Relaxed structures: Ru3IrO8

Biaxial strain was applied to Ru3IrO8 in the (010) plane. Positive strain is tensile. Indices refer to the conventional cell of the ordered crystal (Cmmm). On the tetragonal axes of the simpler crystal in which Ru and Ir aren't told apart, (010) is of the type {110}. The atoms and the rest of the lattice relaxed, so that the only stress is the imposed one.

Ru3IrO8 (Cmmm), relaxed in r2SCAN (VASP) (doubtful):
{"group": "Cmmm", "cell": {"a": 6.343, "b": 6.347, "c": 6.264}, "sites": [["Ir", "2c", 0, 0.5, 0.5], ["O", "4i", 0, 0.1942, 0], ["O", "4j", 0, 0.1913, 0.5], ["O", "8o", 0.1945, 0.5, 0.2481], ["Ru", "2b", 0, 0.5, 0], ["Ru", "4k", 0, 0, 0.2493]]}

Ru3IrO8 (Cmmm), relaxed in LAK (VASP):
{"group": "Cmmm", "cell": {"a": 6.414, "b": 6.419, "c": 6.345}, "sites": [["Ir", "2c", 0, 0.5, 0.5], ["O", "4i", 0, 0.1943, 0], ["O", "4j", 0, 0.1928, 0.5], ["O", "8o", 0.194, 0.5, 0.2494], ["Ru", "2b", 0, 0.5, 0], ["Ru", "4k", 0, 0, 0.2496]]}

Ru3IrO8 (Cmmm), -2% biaxial strain in the (010) plane, relaxed in r2SCAN (VASP) (doubtful):
{"group": "Cmmm", "cell": {"a": 6.22, "b": 6.411, "c": 6.138}, "sites": [["Ir", "2c", 0, 0.5, 0.5], ["O", "4g", 0.1948, 0, 0], ["O", "4h", 0.1914, 0, 0.5], ["O", "8n", 0, 0.3036, 0.2479], ["Ru", "2b", 0, 0.5, 0], ["Ru", "4k", 0, 0, 0.2492]]}

Ru3IrO8 (Cmmm), -2% biaxial strain in the (010) plane, relaxed in PBE (VASP):
{"group": "Cmmm", "cell": {"a": 6.271, "b": 6.465, "c": 6.161}, "sites": [["Ir", "2c", 0, 0.5, 0.5], ["O", "4g", 0.195, 0, 0], ["O", "4h", 0.1914, 0, 0.5], ["O", "8n", 0, 0.3039, 0.2479], ["Ru", "2b", 0, 0.5, 0], ["Ru", "4k", 0, 0, 0.2489]]}

Ru3IrO8 (Cmmm), -2% biaxial strain in the (010) plane, relaxed in LAK (VASP):
{"group": "Cmmm", "cell": {"a": 6.291, "b": 6.481, "c": 6.219}, "sites": [["Ir", "2c", 0, 0.5, 0.5], ["O", "4g", 0.1947, 0, 0], ["O", "4h", 0.1927, 0, 0.5], ["O", "8n", 0, 0.3043, 0.2492], ["Ru", "2b", 0, 0.5, 0], ["Ru", "4k", 0, 0, 0.2494]]}

Ru3IrO8 (Cmmm), -1% biaxial strain in the (010) plane, relaxed in r2SCAN (VASP) (doubtful):
{"group": "Cmmm", "cell": {"a": 6.283, "b": 6.376, "c": 6.201}, "sites": [["Ir", "2c", 0, 0.5, 0.5], ["O", "4g", 0.1945, 0, 0], ["O", "4h", 0.1914, 0, 0.5], ["O", "8n", 0, 0.3046, 0.248], ["Ru", "2b", 0, 0.5, 0], ["Ru", "4k", 0, 0, 0.2492]]}

Ru3IrO8 (Cmmm), -1% biaxial strain in the (010) plane, relaxed in PBE (VASP):
{"group": "Cmmm", "cell": {"a": 6.335, "b": 6.43, "c": 6.224}, "sites": [["Ir", "2c", 0, 0.5, 0.5], ["O", "4g", 0.1946, 0, 0], ["O", "4h", 0.1914, 0, 0.5], ["O", "8n", 0, 0.3049, 0.248], ["Ru", "2b", 0, 0.5, 0], ["Ru", "4k", 0, 0, 0.249]]}

Ru3IrO8 (Cmmm), -1% biaxial strain in the (010) plane, relaxed in LAK (VASP):
{"group": "Cmmm", "cell": {"a": 6.355, "b": 6.446, "c": 6.283}, "sites": [["Ir", "2c", 0, 0.5, 0.5], ["O", "4g", 0.1945, 0, 0], ["O", "4h", 0.1927, 0, 0.5], ["O", "8n", 0, 0.3052, 0.2493], ["Ru", "2b", 0, 0.5, 0], ["Ru", "4k", 0, 0, 0.2495]]}

Ru3IrO8 (Cmmm), +1% biaxial strain in the (010) plane, relaxed in r2SCAN (VASP) (doubtful):
{"group": "Cmmm", "cell": {"a": 6.312, "b": 6.41, "c": 6.326}, "sites": [["Ir", "2c", 0, 0.5, 0.5], ["O", "4i", 0, 0.194, 0], ["O", "4j", 0, 0.1913, 0.5], ["O", "8o", 0.1936, 0.5, 0.2482], ["Ru", "2b", 0, 0.5, 0], ["Ru", "4k", 0, 0, 0.2494]]}

Ru3IrO8 (Cmmm), +1% biaxial strain in the (010) plane, relaxed in PBE (VASP):
{"group": "Cmmm", "cell": {"a": 6.366, "b": 6.463, "c": 6.349}, "sites": [["Ir", "2c", 0, 0.5, 0.5], ["O", "4i", 0, 0.1938, 0], ["O", "4j", 0, 0.1913, 0.5], ["O", "8o", 0.1933, 0.5, 0.2482], ["Ru", "2b", 0, 0.5, 0], ["Ru", "4k", 0, 0, 0.2492]]}

Ru3IrO8 (Cmmm), +1% biaxial strain in the (010) plane, relaxed in LAK (VASP):
{"group": "Cmmm", "cell": {"a": 6.383, "b": 6.483, "c": 6.41}, "sites": [["Ir", "2c", 0, 0.5, 0.5], ["O", "4i", 0, 0.1942, 0], ["O", "4j", 0, 0.1929, 0.5], ["O", "8o", 0.1933, 0.5, 0.2496], ["Ru", "2b", 0, 0.5, 0], ["Ru", "4k", 0, 0, 0.2496]]}

Ru3IrO8 (Cmmm), +2% biaxial strain in the (010) plane, relaxed in r2SCAN (VASP) (doubtful):
{"group": "Cmmm", "cell": {"a": 6.282, "b": 6.474, "c": 6.389}, "sites": [["Ir", "2c", 0, 0.5, 0.5], ["O", "4i", 0, 0.1937, 0], ["O", "4j", 0, 0.1912, 0.5], ["O", "8o", 0.1928, 0.5, 0.2484], ["Ru", "2b", 0, 0.5, 0], ["Ru", "4k", 0, 0, 0.2494]]}

Ru3IrO8 (Cmmm), +2% biaxial strain in the (010) plane, relaxed in PBE (VASP):
{"group": "Cmmm", "cell": {"a": 6.337, "b": 6.527, "c": 6.412}, "sites": [["Ir", "2c", 0, 0.5, 0.5], ["O", "4i", 0, 0.1935, 0], ["O", "4j", 0, 0.1912, 0.5], ["O", "8o", 0.1925, 0.5, 0.2483], ["Ru", "2b", 0, 0.5, 0], ["Ru", "4k", 0, 0, 0.2492]]}

Ru3IrO8 (Cmmm), +2% biaxial strain in the (010) plane, relaxed in LAK (VASP):
{"group": "Cmmm", "cell": {"a": 6.354, "b": 6.548, "c": 6.473}, "sites": [["Ir", "2c", 0, 0.5, 0.5], ["O", "4i", 0, 0.1941, 0], ["O", "4j", 0, 0.1929, 0.5], ["O", "8o", 0.1926, 0.5, 0.2497], ["Ru", "2b", 0, 0.5, 0], ["Ru", "4k", 0, 0, 0.2496]]}

Ru3IrO8 (Cmmm), +2% biaxial strain in the (010) plane, other dimensions held, relaxed in r2SCAN (VASP) (doubtful):
{"group": "Cmmm", "cell": {"a": 6.343, "b": 6.474, "c": 6.389}, "sites": [["Ir", "2c", 0, 0.5, 0.5], ["O", "4i", 0, 0.1937, 0], ["O", "4j", 0, 0.1912, 0.5], ["O", "8o", 0.1932, 0.5, 0.2484], ["Ru", "2b", 0, 0.5, 0], ["Ru", "4k", 0, 0, 0.2494]]}

Ru3IrO8 (Cmmm), +2% biaxial strain in the (010) plane, other dimensions held, relaxed in PBE (VASP):
{"group": "Cmmm", "cell": {"a": 6.397, "b": 6.527, "c": 6.412}, "sites": [["Ir", "2c", 0, 0.5, 0.5], ["O", "4i", 0, 0.1934, 0], ["O", "4j", 0, 0.1912, 0.5], ["O", "8o", 0.1929, 0.5, 0.2483], ["Ru", "2b", 0, 0.5, 0], ["Ru", "4k", 0, 0, 0.2492]]}

Ru3IrO8 (Cmmm), +2% biaxial strain in the (010) plane, other dimensions held, relaxed in LAK (VASP):
{"group": "Cmmm", "cell": {"a": 6.41, "b": 6.548, "c": 6.473}, "sites": [["Ir", "2c", 0, 0.5, 0.5], ["O", "4i", 0, 0.1942, 0], ["O", "4j", 0, 0.1929, 0.5], ["O", "8o", 0.1929, 0.5, 0.2498], ["Ru", "2b", 0, 0.5, 0], ["Ru", "4k", 0, 0, 0.2496]]}
